Computed properties of Ti4S5O (C2)

Ti4S5O was derived from Ti2O3 (Immm) by replacing 83.3% of the O by S in an ordered pattern.

We optimised the atoms and lattice with plane-wave PBEsol in our DFT code, keeping the symmetry. We then ran AM05+U (VASP; U = 4.2 eV on Ti d) on the result. For comparison we relaxed it with the hybrid HSE06 (our DFT code).

Computing times, on virtual CPUs of a shared AMD EPYC server
Method | k-points | One run
PBEsol (our DFT code) | 7×6×7 | 61 s on 1 CPU
AM05+U (VASP) | 7×6×7 | not given
r2SCAN (our DFT code) | 7×6×7 | 64 s on 1 CPU
HSE06 (our DFT code) | 7×6×7 | 74 s on 6 CPUs
PBEsol+DMFT (w2dynamics) | 6×8×8 | not given
One run is the wall time to compute the 10-atom cell from scratch, at fixed geometry with those k-points, plus any analysis of its bands, orbitals and charges, which differs between methods. DMFT's k-points and times are for primitive cells, which can have fewer atoms, and one run covers its bands and all the iterations of its loop.

The formation energy's elemental references include the S8 molecule. HSE06 tends to make a metal's bands too wide and its moments too large, so a GGA is often nearer to measurement. The density of states is a broadened average over interpolated bands, and can be 20% or more from the value at the Fermi level itself.

Property | Method and value
Formation energy (eV/atom) | PBEsol gives −1.653, HSE06 gives −1.656
Volume per atom (Å³) | PBEsol gives 15.75, HSE06 gives 16.53
Bulk modulus (GPa) | PBEsol gives 88
Density of states within 0.4 eV of E_F (states/eV per atom) | PBEsol gives 0.56, HSE06 gives 0.25, AM05+U gives 0.50
Shear modulus (GPa) | PBEsol gives 62
Debye temperature from elasticity (K) | PBEsol gives 526

It has no band gap in PBEsol, and the states at the Fermi level are mainly Ti d. It has none in HSE06 either. Dynamical mean-field theory (PBEsol+DMFT in w2dynamics; U = 4.6 eV and J = 0.57 eV on Ti d; a static U of 8 eV on O p and 3 eV on S p) describes the paramagnet at 600 K. Such results depend on U and J, and some true Mott insulators stay metals. The paramagnet is a Fermi liquid. It has a mass enhancement of 1.3 and no large unscreened d moment.

At 0 K, PBEsol finds no imaginary vibration at the zone centre.

The crystal is monoclinic (C2). Its primitive cell in fractional coordinates:
a, b, c = 5.726, 5.717, 5.839 Å; α, β, γ = 80.8°, 119.36°, 109.03°
S 0.7491 0.75 0.9982
S 0.2534 0.25 0.0068
S 0.4146 0.75 0.3293
S 0.9101 0.25 0.3203
S 0.5918 0.25 0.6837
O 0.064 0.75 0.6279
Ti 0.2949 0.5284 0.6667
Ti 0.8718 0.9716 0.6667
Ti 0.1695 0.994 0.3502
Ti 0.6808 0.506 0.3502